Tetragonal FeRuNi2Au4 from first principles

FeRuNi2Au4 was derived from FeNiCu2 (P4mm) by replacing Cu by Au, then making a 1 + 1 superlattice of Fe and Ru (001) planes.

Method
Structure relaxed by PBEsol in the program VASP. Relaxed separately: the machine-learned potential PET-OMat-S and r2SCAN (VASP).

Computing times, on virtual CPUs of a shared Intel Xeon server
Method | k-points | One run
PBEsol (VASP) | 14×14×3 | not given
r2SCAN (VASP) | 14×14×3 | not given
v2-sregTM (VASP) | 14×14×3 | not given
PET-OMat-S | n/a | under 1 s on 1 CPU
PBEsol+DMFT (w2dynamics) | 12×12×2 | 15 min on 16 CPUs
One run is the wall time to compute the 8-atom cell from scratch, at fixed geometry with those k-points, plus any analysis of its bands, orbitals and charges, which differs between methods. DMFT's k-points and times are for primitive cells, which can have fewer atoms, and one run covers its bands and all the iterations of its loop.

The density of states is a broadened average over interpolated bands, and can be 20% or more from the value at the Fermi level itself. The spins were started parallel, and another order may lie lower.

Structure
The crystal is tetragonal (P4mm). Its primitive cell in JSON:
{"lattice_angstrom": [[2.7408, 0.0, 0.0], [0.0, 2.7408, 0.0], [0.0, 0.0, 15.1603]], "species": ["Ru", "Fe", "Ni", "Ni", "Au", "Au", "Au", "Au"], "fractional": [[0.0, 0.0, 0.0114], [0.0, 0.0, 0.5106], [0.5, 0.5, 0.1142], [0.5, 0.5, 0.6063], [0.0, 0.0, 0.2369], [0.0, 0.0, 0.7287], [0.5, 0.5, 0.385], [0.5, 0.5, 0.8755]]}

Stability
At 0 K, PET-OMat-S finds no imaginary vibration in a supercell of 32 atoms. In PBEsol it is unstable against its elements.

Properties
Property | PBEsol | PET-OMat-S | r2SCAN
Formation energy (eV/atom) | 0.127 | 0.119 | n/a
Spin moment per atom (μB) | 0.44 | n/a | 0.79
Volume per atom (Å³) | 14.24 | 14.91 | n/a
Bulk modulus (GPa) | n/a | 156 | n/a
Density of states within 0.4 eV of E_F (states/eV per atom) | 0.94 | n/a | 0.68

It has no band gap in PBEsol, and the states at the Fermi level are mainly Ni d, Ru d and Fe d. Dynamical mean-field theory (PBEsol+DMFT in w2dynamics; U = 6.6 eV and J = 0.82 eV on Fe d; U = 8.5 eV and J = 0.93 eV on Ni d; U = 4.7 eV and J = 0.62 eV on Ru d) describes the paramagnet at 600 K. Such results depend on U and J. The paramagnet is a bad metal, in which d electrons of Fe scatter too strongly to form quasiparticles, so it has no mass enhancement. It has unscreened d moments of up to 2.5 μB.